Relaxed structures: BaSnO3

In BaSnO3, every Ba atom was replaced by Mg or Ca. Each began in the structure of BaSnO3, and the atoms and the lattice relaxed within its symmetry.

MgSnO3 (Pm-3m), unstable to distortion according to a learned potential, relaxed in HSE06 (VASP):
{"group": "Pm-3m", "cell": {"a": 3.975}, "sites": [["Mg", "1b", 0.5, 0.5, 0.5], ["O", "3d", 0, 0, 0.5], ["Sn", "1a", 0, 0, 0]]}

MgSnO3 (Pm-3m), unstable to distortion according to a learned potential, relaxed in r2SCAN (VASP):
{"group": "Pm-3m", "cell": {"a": 3.985}, "sites": [["Mg", "1b", 0.5, 0.5, 0.5], ["O", "3d", 0, 0, 0.5], ["Sn", "1a", 0, 0, 0]]}
